Relaxed structures: YRh2Zn3

One point defect at a time was put into YRh2Zn3: Zn vacancy; Y vacancy; Rh vacancy. The perfect cell has 36 atoms. Its lattice was held, and the atoms relaxed.

A neutral Zn vacancy in YRh2Zn3 (P6/mmm), 36-atom cell, relaxed in r2SCAN:
{"group": "Cmmm", "cell": {"a": 9.095, "b": 15.752, "c": 8.291}, "sites": [["Rh", "8o", 0.1653, 0.5, 0.25], ["Rh", "16r", 0.1672, 0.166, 0.249], ["Y", "4k", 0, 0, 0.2495], ["Y", "8n", 0, 0.3341, 0.2498], ["Zn", "2c", 0, 0.5, 0.5], ["Zn", "4e", 0.25, 0.25, 0], ["Zn", "4f", 0.25, 0.25, 0.5], ["Zn", "4i", 0, 0.1652, 0], ["Zn", "4j", 0, 0.1666, 0.5], ["Zn", "8p", 0.2406, 0.4183, 0], ["Zn", "8q", 0.2492, 0.4172, 0.5]]}

A neutral Zn vacancy in YRh2Zn3 (P6/mmm), 36-atom cell, relaxed in PBEsol:
{"group": "Cmmm", "cell": {"a": 9.025, "b": 15.631, "c": 8.264}, "sites": [["Rh", "8o", 0.1637, 0.5, 0.2503], ["Rh", "16r", 0.1673, 0.1658, 0.2511], ["Y", "4k", 0, 0, 0.2506], ["Y", "8n", 0, 0.3335, 0.2496], ["Zn", "2b", 0, 0.5, 0], ["Zn", "4e", 0.25, 0.25, 0], ["Zn", "4f", 0.25, 0.25, 0.5], ["Zn", "4i", 0, 0.1662, 0], ["Zn", "4j", 0, 0.1647, 0.5], ["Zn", "8p", 0.249, 0.4173, 0], ["Zn", "8q", 0.2386, 0.4181, 0.5]]}

A neutral Y vacancy in YRh2Zn3 (P6/mmm), 36-atom cell, relaxed in r2SCAN:
{"group": "P6/mmm", "cell": {"a": 9.095, "c": 8.291}, "sites": [["Rh", "6j", 0, 0.3399, 0], ["Rh", "6k", 0, 0.3309, 0.5], ["Y", "1b", 0, 0, 0.5], ["Y", "2c", "1/3", "2/3", 0], ["Y", "2d", "1/3", "2/3", 0.5], ["Zn", "6i", 0, 0.5, 0.254], ["Zn", "12o", 0.1659, 0.3318, 0.2476]]}

A neutral Y vacancy in YRh2Zn3 (P6/mmm), 36-atom cell, relaxed in PBEsol:
{"group": "P6/mmm", "cell": {"a": 9.025, "c": 8.264}, "sites": [["Rh", "6j", 0, 0.3401, 0], ["Rh", "6k", 0, 0.3303, 0.5], ["Y", "1b", 0, 0, 0.5], ["Y", "2c", "1/3", "2/3", 0], ["Y", "2d", "1/3", "2/3", 0.5], ["Zn", "6i", 0, 0.5, 0.2545], ["Zn", "12o", 0.166, 0.3321, 0.2473]]}

A neutral Rh vacancy in YRh2Zn3 (P6/mmm), 36-atom cell, relaxed in r2SCAN:
{"group": "P-62m", "cell": {"a": 9.095, "c": 8.291}, "sites": [["Rh", "1b", 0, 0, 0.5], ["Rh", "2c", "1/3", "2/3", 0], ["Rh", "2d", "1/3", "2/3", 0.5], ["Rh", "3f", 0, 0.6716, 0], ["Rh", "3g", 0, 0.6644, 0.5], ["Y", "3f", 0, 0.3361, 0], ["Y", "3g", 0, 0.3329, 0.5], ["Zn", "6i", 0, 0.8353, 0.2489], ["Zn", "12l", 0.168, 0.6702, 0.2499]]}

A neutral Rh vacancy in YRh2Zn3 (P6/mmm), 36-atom cell, relaxed in PBEsol:
{"group": "P-62m", "cell": {"a": 9.025, "c": 8.264}, "sites": [["Rh", "1b", 0, 0, 0.5], ["Rh", "2c", "1/3", "2/3", 0], ["Rh", "2d", "1/3", "2/3", 0.5], ["Rh", "3f", 0, 0.6701, 0], ["Rh", "3g", 0, 0.6653, 0.5], ["Y", "3f", 0, 0.3363, 0], ["Y", "3g", 0, 0.3329, 0.5], ["Zn", "6i", 0, 0.8356, 0.2478], ["Zn", "12l", 0.1679, 0.6701, 0.2501]]}
